Relaxed structures: Ca2ZnN2

In Ca2ZnN2, every N atom was replaced by P or As. Each began in the structure of Ca2ZnN2, and the atoms and the lattice relaxed within its symmetry.

Ca2ZnN2 (I4/mmm), relaxed in PBE+D3(BJ) (GPAW):
{"group": "I4/mmm", "cell": {"a": 3.549, "c": 12.517}, "sites": [["Ca", "4e", 0, 0, 0.3374], ["N", "4e", 0, 0, 0.1464], ["Zn", "2a", 0, 0, 0]]}

Ca2ZnN2 (I4/mmm), relaxed in PBEsol+D3(BJ) (SIESTA):
{"group": "I4/mmm", "cell": {"a": 3.485, "c": 12.417}, "sites": [["Ca", "4e", 0, 0, 0.3376], ["N", "4e", 0, 0, 0.1469], ["Zn", "2a", 0, 0, 0]]}

Ca2ZnP2 (I4/mmm), relaxed in PBEsol+D3(BJ) (SIESTA):
{"group": "I4/mmm", "cell": {"a": 4.021, "c": 14.611}, "sites": [["Ca", "4e", 0, 0, 0.3428], ["P", "4e", 0, 0, 0.1491], ["Zn", "2a", 0, 0, 0]]}

Ca2ZnAs2 (I4/mmm), relaxed in PBE+D3(BJ) (GPAW):
{"group": "I4/mmm", "cell": {"a": 4.215, "c": 15.356}, "sites": [["As", "4e", 0, 0, 0.1491], ["Ca", "4e", 0, 0, 0.34], ["Zn", "2a", 0, 0, 0]]}

Ca2ZnAs2 (I4/mmm), relaxed in PBEsol+D3(BJ) (SIESTA):
{"group": "I4/mmm", "cell": {"a": 4.12, "c": 15.091}, "sites": [["As", "4e", 0, 0, 0.1505], ["Ca", "4e", 0, 0, 0.3424], ["Zn", "2a", 0, 0, 0]]}
